Li4Bi4Se3S (Cm)

This crystal was built from LiSbS (P21/m) by replacing Sb by Bi, then replacing 75% of the S by Se in an ordered pattern.

VASP relaxed the cell in r2SCAN, with PBE PAW potentials (Li_sv, S, Se, Bi_d), a 520 eV cutoff, Gaussian smearing of 0.02 eV. A copy was also relaxed with PBEsol (GPAW) and SOGGA (VASP).

Computing times, on virtual CPUs of a shared Intel Xeon server
Method | k-points | One run
r2SCAN (VASP) | 5×5×4 | not given
PBEsol (GPAW) | 5×5×4 | 3.5 min on 2 CPUs
SOGGA (VASP) | 5×5×4 | not given
LAK (VASP) | 5×5×4 | not given
ωB97X (VASP) | 3×3×2 | not given
HSE06 (VASP) | 3×3×2 | not given
One run is the wall time to compute the 12-atom cell from scratch, at fixed geometry with those k-points, plus any analysis of its bands, orbitals and charges, which differs between methods.

The formation energy's elemental references include the S8 molecule. SOGGA is a GGA for solids, which keeps the gradient expansion to second order.

Formation energy (eV/atom): r2SCAN gives −0.787, PBEsol gives −0.653, SOGGA gives −0.623
Volume per atom (Å³): r2SCAN gives 26.75, PBEsol gives 25.62, SOGGA gives 24.71

It has no band gap in r2SCAN. The machine-learned potential PET-OMAD-S+D3(BJ) has no result, as it relaxes the crystal to another structure.

data_Li4Bi4Se3S
_symmetry_space_group_name_H-M 'Cm'
_symmetry_Int_Tables_number 8
_cell_length_a 9.396
_cell_length_b 9.153
_cell_length_c 8.803
_cell_angle_alpha 90
_cell_angle_beta 122.01
_cell_angle_gamma 90
loop_
_atom_site_label
_atom_site_fract_x
_atom_site_fract_y
_atom_site_fract_z
Li1 0.0058 0.2436 0.0003
Li2 0.2486 0 0.0083
Li3 0.7629 0 0.0096
Se1 0.1809 0.2503 0.8504
Se2 0.5749 0 0.1506
S1 0.0739 0 0.1449
Bi1 0.4749 0.2523 0.4944
Bi2 0.7632 0 0.5084
Bi3 0.2531 0 0.488

Li has 1 S at 2.48 to 2.50 and 3 Se at 2.58 to 2.64 Å.